Relaxed structures: ScVSn2

In ScVSn2, the spins of the V atoms were started parallel, alternating in sign from one plane of V to the next, or absent. Indices refer to the conventional cell of the ordered crystal (Pmn21). The atoms, the lattice and the sizes of the moments relaxed in each state.

ScVSn2 (Pmn21), spins ferromagnetic, relaxed in PBEsol:
{"group": "Pmn2_1", "cell": {"a": 4.242, "b": 7.078, "c": 5.477}, "sites": [["Sc", "2a", 0, 0.5622, 0.1505], ["Sn", "2a", 0, 0.1837, 0.8197], ["Sn", "2a", 0, 0.7269, 0.6781], ["V", "2a", 0, 0.0613, 0.3516]]}

ScVSn2 (Pmn21), spins alternating (001) planes, relaxed in PBEsol:
{"group": "Pmn2_1", "cell": {"a": 4.312, "b": 6.999, "c": 5.453}, "sites": [["Sc", "2a", 0, 0.5615, 0.8459], ["Sn", "2a", 0, 0.1855, 0.1799], ["Sn", "2a", 0, 0.7257, 0.3213], ["V", "2a", 0, 0.0615, 0.653]]}

ScVSn2 (Pmn21), no spin, relaxed in PBEsol:
{"group": "Pmn2_1", "cell": {"a": 4.137, "b": 7.18, "c": 5.47}, "sites": [["Sc", "2a", 0, 0.5627, 0.1478], ["Sn", "2a", 0, 0.1865, 0.8196], ["Sn", "2a", 0, 0.7254, 0.6764], ["V", "2a", 0, 0.0613, 0.3562]]}
